Relaxed structures: CsAuHgTe2

In CsAuHgTe2, a fraction x of the Hg atoms was replaced by Zn. Every composition used one cell of 10 atoms with 2 of these sites, and the atoms and the lattice relaxed.

CsAuHgTe2 (Cmme), relaxed in r2SCAN+D3(BJ)-ATM (our DFT code):
{"group": "Cmme", "cell": {"a": 7.057, "b": 14.658, "c": 7.112}, "sites": [["Au", "4d", 0, 0, 0.5], ["Cs", "4g", 0, 0.25, 0.2659], ["Hg", "4a", 0.25, 0, 0], ["Te", "8m", 0, 0.1128, 0.778]]}

CsAuHgTe2 (Cmme), relaxed in rev-vdW-DF2 (CP2K):
{"group": "Cmme", "cell": {"a": 7.119, "b": 14.551, "c": 7.311}, "sites": [["Au", "4d", 0, 0, 0.5], ["Cs", "4g", 0, 0.25, 0.2666], ["Hg", "4a", 0.25, 0, 0], ["Te", "8m", 0, 0.1148, 0.7774]]}

Cs2Au2ZnHgTe4 (C222), relaxed in PBEsol (our DFT code):
{"group": "C222", "cell": {"a": 6.911, "b": 14.166, "c": 7.152}, "sites": [["Au", "4f", 0.2179, 0, 0.5], ["Cs", "4k", 0.25, 0.25, 0.7324], ["Hg", "2b", 0, 0.5, 0], ["Te", "8l", 0.2316, 0.1087, 0.2116], ["Zn", "2a", 0, 0, 0]]}

Cs2Au2ZnHgTe4 (C222), relaxed in r2SCAN+D3(BJ)-ATM (our DFT code):
{"group": "C222", "cell": {"a": 6.925, "b": 14.508, "c": 7.112}, "sites": [["Au", "4f", 0.2284, 0, 0.5], ["Cs", "4k", 0.25, 0.25, 0.7275], ["Hg", "2b", 0, 0.5, 0], ["Te", "8l", 0.2317, 0.1083, 0.2117], ["Zn", "2a", 0, 0, 0]]}

Cs2Au2ZnHgTe4 (C222), relaxed in rev-vdW-DF2 (CP2K):
{"group": "C222", "cell": {"a": 7.03, "b": 14.389, "c": 7.28}, "sites": [["Au", "4f", 0.2209, 0, 0.5], ["Cs", "4k", 0.25, 0.25, 0.7265], ["Hg", "2b", 0, 0.5, 0], ["Te", "8l", 0.2308, 0.1101, 0.2111], ["Zn", "2a", 0, 0, 0]]}

CsAuZnTe2 (Cmme), relaxed in r2SCAN+D3(BJ)-ATM (our DFT code):
{"group": "Cmme", "cell": {"a": 6.626, "b": 14.46, "c": 7.133}, "sites": [["Au", "4d", 0, 0, 0.5], ["Cs", "4g", 0, 0.25, 0.2754], ["Te", "8m", 0, 0.1047, 0.7947], ["Zn", "4a", 0.25, 0, 0]]}

CsAuZnTe2 (Cmme), relaxed in rev-vdW-DF2 (CP2K):
{"group": "Cmme", "cell": {"a": 6.702, "b": 14.376, "c": 7.285}, "sites": [["Au", "4d", 0, 0, 0.5], ["Cs", "4g", 0, 0.25, 0.2766], ["Te", "8m", 0, 0.1065, 0.7952], ["Zn", "4a", 0.25, 0, 0]]}
